Tetragonal Ca2MnO3Br from first principles

This crystal was derived from Ca2FeO3Br (P4/nmm) by replacing Fe by Mn.

r2SCAN+D3(BJ): meta-GGA DFT, gave the structure
rVV10: plane-wave DFT, relaxed for itself
HSE06+D3(BJ): hybrid DFT, relaxed for itself

Computing times, on virtual CPUs of a shared AMD EPYC server
Method | k-points | One run
r2SCAN+D3(BJ) | 8×8×2 | 1.8 min on 1 CPU
rVV10 | 8×8×2 | 83 s on 1 CPU
r2SCAN | 8×8×2 | 65 s on 1 CPU
HISS | 5×5×1 | 54 s on 2 CPUs
HSE06+D3(BJ) | 8×8×2 | 70 s on 8 CPUs
PBEsol+DMFT (w2dynamics) | 10×10×2 | not given
One run is the wall time to compute the 14-atom cell from scratch, at fixed geometry with those k-points, plus any analysis of its bands, orbitals and charges, which differs between methods. DMFT's k-points and times are for primitive cells, which can have fewer atoms, and one run covers its bands and all the iterations of its loop.

r2SCAN+D3(BJ) often misses the gap of magnetic compounds like this one. The formation energy's elemental references include the Br2 molecule and antiferromagnetic fcc Mn. HSE06+D3(BJ): In tests on layered crystals, this functional made a layer's own lattice about 1% too small, and put the layers about 3% too close. Bulk Ca2MnO3Br was computed with parallel spins. At its relaxed geometry under rVV10, the lower of two antiparallel starts ends about 55 meV per magnetic atom lower, so the moment, gap and stability given are not the ground state's.

The crystal is tetragonal (P4/nmm). Its primitive cell in extended XYZ format, in Å:
14
Lattice="3.7616 0 0 0 3.7616 0 0 0 15.049" pbc="T T T"
O 1.881 0 14.081
O 0 1.881 0.968
O 0 0 3.223
O 1.881 1.881 11.826
O 1.881 1.881 3.223
O 0 0 11.826
Ca 1.881 0 1.244
Ca 0 1.881 13.805
Ca 1.881 0 4.702
Ca 0 1.881 10.347
Mn 1.881 0 12.107
Mn 0 1.881 2.942
Br 1.881 0 8.929
Br 0 1.881 6.12

Property | Method and value
Formation energy (eV/atom) | r2SCAN+D3(BJ) gives −2.740, rVV10 gives −2.548
Spin moment per atom (μB) | r2SCAN+D3(BJ) gives 0.57, rVV10 gives 0.57, HSE06+D3(BJ) gives 0.57
Volume per atom (Å³) | r2SCAN+D3(BJ) gives 15.21, rVV10 gives 15.68, HSE06+D3(BJ) gives 14.79
Bulk modulus (GPa) | r2SCAN+D3(BJ) gives 56, rVV10 gives 57

It has no band gap in r2SCAN+D3(BJ), and the states at the Fermi level are mainly Mn d and O p. Dynamical mean-field theory (PBEsol+DMFT in w2dynamics; U = 6.8 eV and J = 0.76 eV on Mn d; a static U of 3 eV on Br p and 8 eV on O p) describes the paramagnet at 600 K. Such results depend on U and J, and a gap is typically 0.6 eV off. The paramagnet is an insulator, whose states are 58% Mn d just below the gap and 82% just above. It has a gap of about 1.2 eV and unscreened d moments of up to 3.8 μB.

At 0 K, rVV10 finds no imaginary vibration at the zone centre.